Relaxed structures: AuAg

In AuAg, every Au atom was replaced by Cu, Pd or Pt. Each began in the structure of AuAg, and the atoms and the lattice relaxed within its symmetry.

AuAg (Pmmn), relaxed in PBEsol (our DFT code):
{"group": "Pmmn", "origin": 2, "cell": {"a": 2.846, "b": 4.746, "c": 4.985}, "sites": [["Ag", "2a", 0.25, 0.25, 0.9138], ["Au", "2b", 0.25, 0.75, 0.5877]]}

AuAg (Pmmn), relaxed in AM05 (VASP):
{"group": "Pmmn", "origin": 2, "cell": {"a": 2.841, "b": 4.738, "c": 4.984}, "sites": [["Ag", "2a", 0.25, 0.25, 0.9139], ["Au", "2b", 0.25, 0.75, 0.5874]]}

AuAg (Pmmn), relaxed in r2SCAN+SOC (our DFT code):
{"group": "Pmmn", "origin": 2, "cell": {"a": 2.866, "b": 4.796, "c": 5.04}, "sites": [["Ag", "2a", 0.25, 0.25, 0.9132], ["Au", "2b", 0.25, 0.75, 0.5881]]}

AuAg (Pmmn), relaxed in mBEEF (VASP):
{"group": "Pmmn", "origin": 2, "cell": {"a": 2.854, "b": 4.793, "c": 5.024}, "sites": [["Ag", "2a", 0.25, 0.25, 0.9126], ["Au", "2b", 0.25, 0.75, 0.5876]]}

AuAg (Pmmn), relaxed in HSE06 (our DFT code):
{"group": "Pmmn", "origin": 2, "cell": {"a": 2.898, "b": 4.793, "c": 5.069}, "sites": [["Ag", "2a", 0.25, 0.25, 0.9126], ["Au", "2b", 0.25, 0.75, 0.5878]]}

AuAg (Pmmn), relaxed in LDA (SIESTA):
{"group": "Pmmn", "origin": 2, "cell": {"a": 2.828, "b": 4.717, "c": 4.962}, "sites": [["Ag", "2a", 0.25, 0.25, 0.9138], ["Au", "2b", 0.25, 0.75, 0.5889]]}

CuAg (Pmmn), relaxed in AM05 (VASP):
{"group": "Pmmn", "origin": 2, "cell": {"a": 2.718, "b": 4.455, "c": 4.685}, "sites": [["Ag", "2a", 0.25, 0.25, 0.8996], ["Cu", "2b", 0.25, 0.75, 0.5839]]}

CuAg (Pmmn), relaxed in r2SCAN+SOC (our DFT code):
{"group": "Pmmn", "origin": 2, "cell": {"a": 2.74, "b": 4.487, "c": 4.737}, "sites": [["Ag", "2a", 0.25, 0.25, 0.8976], ["Cu", "2b", 0.25, 0.75, 0.583]]}

CuAg (Pmmn), relaxed in mBEEF (VASP):
{"group": "Pmmn", "origin": 2, "cell": {"a": 2.739, "b": 4.47, "c": 4.735}, "sites": [["Ag", "2a", 0.25, 0.25, 0.8965], ["Cu", "2b", 0.25, 0.75, 0.583]]}

CuAg (Pmmn), relaxed in HSE06 (our DFT code):
{"group": "Pmmn", "origin": 2, "cell": {"a": 2.778, "b": 4.535, "c": 4.789}, "sites": [["Ag", "2a", 0.25, 0.25, 0.8987], ["Cu", "2b", 0.25, 0.75, 0.5845]]}

CuAg (Pmmn), relaxed in LDA (SIESTA):
{"group": "Pmmn", "origin": 2, "cell": {"a": 2.692, "b": 4.406, "c": 4.637}, "sites": [["Ag", "2a", 0.25, 0.25, 0.8988], ["Cu", "2b", 0.25, 0.75, 0.5841]]}

PdAg (Pmmn), relaxed in PBEsol (our DFT code):
{"group": "Pmmn", "origin": 2, "cell": {"a": 2.806, "b": 4.604, "c": 4.814}, "sites": [["Ag", "2a", 0.25, 0.25, 0.919], ["Pd", "2b", 0.25, 0.75, 0.5739]]}

PdAg (Pmmn), relaxed in AM05 (VASP):
{"group": "Pmmn", "origin": 2, "cell": {"a": 2.804, "b": 4.597, "c": 4.807}, "sites": [["Ag", "2a", 0.25, 0.25, 0.9191], ["Pd", "2b", 0.25, 0.75, 0.5737]]}

PdAg (Pmmn), relaxed in r2SCAN+SOC (our DFT code):
{"group": "Pmmn", "origin": 2, "cell": {"a": 2.836, "b": 4.655, "c": 4.858}, "sites": [["Ag", "2a", 0.25, 0.25, 0.9169], ["Pd", "2b", 0.25, 0.75, 0.5761]]}

PdAg (Pmmn), relaxed in mBEEF (VASP):
{"group": "Pmmn", "origin": 2, "cell": {"a": 2.834, "b": 4.656, "c": 4.856}, "sites": [["Ag", "2a", 0.25, 0.25, 0.9189], ["Pd", "2b", 0.25, 0.75, 0.5724]]}

PdAg (Pmmn), relaxed in HSE06 (our DFT code):
{"group": "Pmmn", "origin": 2, "cell": {"a": 2.862, "b": 4.681, "c": 4.85}, "sites": [["Ag", "2a", 0.25, 0.25, 0.9151], ["Pd", "2b", 0.25, 0.75, 0.5783]]}

PtAg (Pmmn), relaxed in AM05 (VASP):
{"group": "Pmmn", "origin": 2, "cell": {"a": 2.79, "b": 4.676, "c": 4.805}, "sites": [["Ag", "2a", 0.25, 0.25, 0.9653], ["Pt", "2b", 0.25, 0.75, 0.5282]]}

PtAg (Pmmn), relaxed in r2SCAN+SOC (our DFT code):
{"group": "Pmmn", "origin": 2, "cell": {"a": 2.799, "b": 4.749, "c": 4.873}, "sites": [["Ag", "2a", 0.25, 0.25, 0.988], ["Pt", "2b", 0.25, 0.75, 0.5095]]}

PtAg (Pmmn), relaxed in LDA (SIESTA):
{"group": "Pmmn", "origin": 2, "cell": {"a": 2.777, "b": 4.672, "c": 4.753}, "sites": [["Ag", "2a", 0.25, 0.25, 0.9909], ["Pt", "2b", 0.25, 0.75, 0.5076]]}

CuAg (Pmmn), held on the lattice of AuAg, relaxed in PBEsol (our DFT code):
{"group": "Pmmn", "origin": 2, "cell": {"a": 2.846, "b": 4.747, "c": 4.985}, "sites": [["Ag", "2a", 0.25, 0.25, 0.8956], ["Cu", "2b", 0.25, 0.75, 0.581]]}

CuAg (Pmmn), held on the lattice of AuAg, relaxed in AM05 (VASP):
{"group": "Pmmn", "origin": 2, "cell": {"a": 2.842, "b": 4.738, "c": 4.984}, "sites": [["Ag", "2a", 0.25, 0.25, 0.8968], ["Cu", "2b", 0.25, 0.75, 0.5812]]}

CuAg (Pmmn), held on the lattice of AuAg, relaxed in r2SCAN+SOC (our DFT code):
{"group": "Pmmn", "origin": 2, "cell": {"a": 2.866, "b": 4.796, "c": 5.04}, "sites": [["Ag", "2a", 0.25, 0.25, 0.8933], ["Cu", "2b", 0.25, 0.75, 0.5783]]}

CuAg (Pmmn), held on the lattice of AuAg, relaxed in mBEEF (VASP):
{"group": "Pmmn", "origin": 2, "cell": {"a": 2.854, "b": 4.792, "c": 5.025}, "sites": [["Ag", "2a", 0.25, 0.25, 0.89], ["Cu", "2b", 0.25, 0.75, 0.5806]]}

CuAg (Pmmn), held on the lattice of AuAg, relaxed in HSE06 (our DFT code):
{"group": "Pmmn", "origin": 2, "cell": {"a": 2.899, "b": 4.793, "c": 5.069}, "sites": [["Ag", "2a", 0.25, 0.25, 0.8957], ["Cu", "2b", 0.25, 0.75, 0.5829]]}

CuAg (Pmmn), held on the lattice of AuAg, relaxed in LDA (SIESTA):
{"group": "Pmmn", "origin": 2, "cell": {"a": 2.828, "b": 4.717, "c": 4.962}, "sites": [["Ag", "2a", 0.25, 0.25, 0.8946], ["Cu", "2b", 0.25, 0.75, 0.583]]}
